Monoclinic Ru3Ga4 from first principles

The starting structure is that of Ni3Sn4 (C2/m), with Ni replaced by Ru and Sn replaced by Ga.

The DFT code relaxed the cell in PBEsol, with the DFT code's soft PAW datasets, plane waves to 420 eV, Gaussian smearing of 0.1 eV. A copy was also relaxed with the machine-learned potential MACE-MPA-0.

Computing times, on virtual CPUs of a shared Intel Xeon (Granite Rapids) server
Method | k-points | One run
PBEsol | 9×9×7 | 3.4 min on 2 CPUs
r2SCAN | 9×9×7 | 2.9 min on 1 CPU
MACE-MPA-0 | n/a | under 1 s on 1 CPU
One run is the wall time to compute the 7-atom cell from scratch, at fixed geometry with those k-points, plus any analysis of its bands, orbitals and charges, which differs between methods.

The density of states is a broadened average over interpolated bands, and can be 20% or more from the value at the Fermi level itself.

Formation energy (eV/atom): PBEsol gives −0.040, MACE-MPA-0 gives −0.063
Volume per atom (Å³): PBEsol gives 16.17, MACE-MPA-0 gives 17.77
Bulk modulus (GPa): MACE-MPA-0 gives 83
Density of states at E_F (states/eV per atom): PBEsol gives 0.75

It has no band gap in PBEsol, and the states at the Fermi level are mainly Ru d.

At 0 K, MACE-MPA-0 finds no imaginary vibration in a supercell of 56 atoms.

The crystal is monoclinic (C2/m). Its primitive cell in extended XYZ format, in Å:
7
Lattice="5.8125 -2.0336 -0.2931 5.8125 2.0336 -0.2931 -1.5246 0 4.8643" pbc="T T T"
Ga 6.017 0 1.182
Ga 4.083 0 3.097
Ga 9.294 0 0.423
Ga 0.806 0 3.855
Ru 0 0 0
Ru 8.146 0 2.732
Ru 1.954 0 1.547